Tetragonal Mg2Sc2RhAg3 from first principles

Mg2Sc2RhAg3 was built from Sc4PdAg3 (P4/mmm) by replacing Pd by Rh, then replacing 50% of the Sc by Mg in an ordered pattern.

Our DFT code relaxed the cell in r2SCAN, with our DFT code's soft PAW datasets, plane waves to 500 eV, Gaussian smearing of 0.1 eV. A copy was also relaxed with the hybrid HSE06 (our DFT code), PBEsol (VASP) and the machine-learned potential PET-MAD-S 1.6.

Computing times, on virtual CPUs of a shared AMD EPYC server
Method | k-points | One run
r2SCAN (our DFT code) | 7×7×7 | 84 s on 2 CPUs
r2SCAN (VASP) | 7×7×7 | not given
PBEsol (VASP) | 7×7×7 | not given
OFR2 (VASP) | 7×7×7 | not given
r2SCAN+rVV10 (our DFT code) | 7×7×7 | 50 s on 2 CPUs
HSE06 (our DFT code) | 7×7×7 | 85 s on 16 CPUs
PET-MAD-S 1.6 | n/a | under 1 s on 1 CPU
PBEsol+DMFT (w2dynamics) | 8×8×8 | not given
One run is the wall time to compute the 16-atom cell from scratch, at fixed geometry with those k-points, plus any analysis of its bands, orbitals and charges, which differs between methods. DMFT's k-points and times are for primitive cells, which can have fewer atoms, and one run covers its bands and all the iterations of its loop.

HSE06 tends to make a metal's bands too wide and its moments too large, so a GGA is often nearer to measurement. The density of states is a broadened average over interpolated bands, and can be 20% or more from the value at the Fermi level itself.

data_Mg2Sc2RhAg3
_symmetry_space_group_name_H-M 'I4/mmm'
_symmetry_Int_Tables_number 139
_cell_length_a 4.619
_cell_length_b 4.619
_cell_length_c 27.119
_cell_angle_alpha 90
_cell_angle_beta 90
_cell_angle_gamma 90
loop_
_atom_site_label
_atom_site_fract_x
_atom_site_fract_y
_atom_site_fract_z
Mg1 0 0 0.1919
Sc1 0 0 0.304
Sc2 0 0 0.0654
Mg2 0 0 0.4365
Rh1 0 0.5 0.25
Ag1 0 0.5 0
Ag2 0 0.5 0.1289

Method | Formation energy (eV/atom) | Volume per atom (Å³) | Bulk modulus (GPa) | Density of states within 0.4 eV of E_F (states/eV per atom)
r2SCAN | −0.401 | 18.08 | n/a | 0.56
HSE06 | −0.438 | 18.33 | n/a | 0.48
PBEsol | −0.402 | 17.67 | n/a | 0.59
PET-MAD-S 1.6 | −0.411 | 18.09 | 82 | n/a

It has no band gap in r2SCAN. It has none in HSE06 either. Dynamical mean-field theory (PBEsol+DMFT in w2dynamics; U = 4.5 eV and J = 0.67 eV on Rh d) describes the paramagnet at 600 K. Such results depend on U and J. The paramagnet is a Fermi liquid. It has a mass enhancement of 1.0 and no large unscreened d moment.

At 0 K, PET-MAD-S 1.6 finds no imaginary vibration in a supercell of 64 atoms. Its r2SCAN energy of mixing from Sc4RhAg3 and Mg4RhAg3 in the P4/mmm structure is −15 meV/atom.